Relaxed structures: Pt5NiZn4

In Pt5NiZn4, every Ni atom was replaced by Ru or Pd. Each began in the structure of Pt5NiZn4, and the atoms and the lattice relaxed within its symmetry.

Pt5NiZn4 (P4/mmm), spin-polarized, unstable to distortion according to a learned potential, relaxed in PBEsol (VASP):
{"group": "P4/mmm", "cell": {"a": 3.091, "c": 14.39}, "sites": [["Ni", "1a", 0, 0, 0], ["Pt", "1d", 0.5, 0.5, 0.5], ["Pt", "2h", 0.5, 0.5, 0.0952], ["Pt", "2h", 0.5, 0.5, 0.2977], ["Zn", "2g", 0, 0, 0.1936], ["Zn", "2g", 0, 0, 0.3984]]}

Pt5NiZn4 (P4/mmm), spin-polarized, unstable to distortion according to a learned potential, relaxed in BEEF-vdW (VASP):
{"group": "P4/mmm", "cell": {"a": 3.161, "c": 14.674}, "sites": [["Ni", "1a", 0, 0, 0], ["Pt", "1d", 0.5, 0.5, 0.5], ["Pt", "2h", 0.5, 0.5, 0.0954], ["Pt", "2h", 0.5, 0.5, 0.2978], ["Zn", "2g", 0, 0, 0.1935], ["Zn", "2g", 0, 0, 0.3984]]}

Pt5RuZn4 (P4/mmm), unstable to distortion according to a learned potential, relaxed in PBEsol (VASP):
{"group": "P4/mmm", "cell": {"a": 3.182, "c": 14.044}, "sites": [["Pt", "1d", 0.5, 0.5, 0.5], ["Pt", "2h", 0.5, 0.5, 0.0979], ["Pt", "2h", 0.5, 0.5, 0.2989], ["Ru", "1a", 0, 0, 0], ["Zn", "2g", 0, 0, 0.1973], ["Zn", "2g", 0, 0, 0.3989]]}

Pt5RuZn4 (P4/mmm), unstable to distortion according to a learned potential, relaxed in BEEF-vdW (VASP):
{"group": "P4/mmm", "cell": {"a": 3.247, "c": 14.36}, "sites": [["Pt", "1d", 0.5, 0.5, 0.5], ["Pt", "2h", 0.5, 0.5, 0.0973], ["Pt", "2h", 0.5, 0.5, 0.2985], ["Ru", "1a", 0, 0, 0], ["Zn", "2g", 0, 0, 0.1963], ["Zn", "2g", 0, 0, 0.3983]]}

Pt5PdZn4 (P4/mmm), relaxed in PBEsol (VASP):
{"group": "P4/mmm", "cell": {"a": 2.803, "c": 18.003}, "sites": [["Pd", "1a", 0, 0, 0], ["Pt", "1d", 0.5, 0.5, 0.5], ["Pt", "2h", 0.5, 0.5, 0.1085], ["Pt", "2h", 0.5, 0.5, 0.3036], ["Zn", "2g", 0, 0, 0.204], ["Zn", "2g", 0, 0, 0.4017]]}

Pt5PdZn4 (P4/mmm), relaxed in BEEF-vdW (VASP):
{"group": "P4/mmm", "cell": {"a": 2.875, "c": 18.258}, "sites": [["Pd", "1a", 0, 0, 0], ["Pt", "1d", 0.5, 0.5, 0.5], ["Pt", "2h", 0.5, 0.5, 0.1097], ["Pt", "2h", 0.5, 0.5, 0.3039], ["Zn", "2g", 0, 0, 0.2043], ["Zn", "2g", 0, 0, 0.4017]]}
